MoWGe2Si2 (Cmm2)

MoWGe2Si2 was derived from WGeSi (Cmmm; itself made from WSi2 by substitution) by making a 2 + 2 superlattice of W and Mo (001) planes ({110} on the underlying tetragonal axes).

We optimised the atoms and lattice with plane-wave r2SCAN in VASP, keeping the symmetry. We then ran WC (GPAW) on the result. For comparison we relaxed it with PBE (VASP) and the machine-learned potential PET-OMat-S.

Computing times, on virtual CPUs of a shared server
Method | k-points | One run
r2SCAN (VASP) | 8×8×4 | not given
r2SCAN (GPAW) | 8×8×4 | 2.7 min on 8 CPUs
PBE (VASP) | 8×8×4 | not given
WC (GPAW) | 8×8×4 | 2.4 min on 4 CPUs
PET-OMat-S | n/a | under 1 s on 1 CPU
One run is the wall time to compute the 12-atom cell from scratch, at fixed geometry with those k-points, plus any analysis of its bands, orbitals and charges, which differs between methods.

The density of states is a broadened average over interpolated bands, and can be 20% or more from the value at the Fermi level itself.

The crystal is orthorhombic (Cmm2). Its primitive cell in POSCAR format:
MoWGe2Si2
1.0
4.6238 0 0
-2.3119 3.9982 0
0 0 9.2388
Si Ge Mo W
4 4 2 2
Direct
0.1603 0.3205 0.2497
0.1608 0.3216 0.7503
0.8397 0.6795 0.2497
0.8392 0.6784 0.7503
0.6656 0.3313 0.0005
0.6657 0.3314 0.4995
0.3344 0.6687 0.0005
0.3343 0.6686 0.4995
0 0 0.0004
0.5 0 0.2497
0 0 0.4996
0.5 0 0.7504

At 0 K, PET-OMat-S finds no imaginary vibration in a supercell of 48 atoms.

Property | Method and value
Formation energy (eV/atom) | r2SCAN gives −0.158, PBE gives −0.192, PET-OMat-S gives −0.184
Volume per atom (Å³) | r2SCAN gives 14.23, PBE gives 14.52, PET-OMat-S gives 14.49
Bulk modulus (GPa) | PET-OMat-S gives 183
Density of states within 0.4 eV of E_F (states/eV per atom) | r2SCAN gives 0.14, PBE gives 0.20, WC gives 0.19

It has no band gap in r2SCAN, and the states at the Fermi level are mainly Mo d and W d.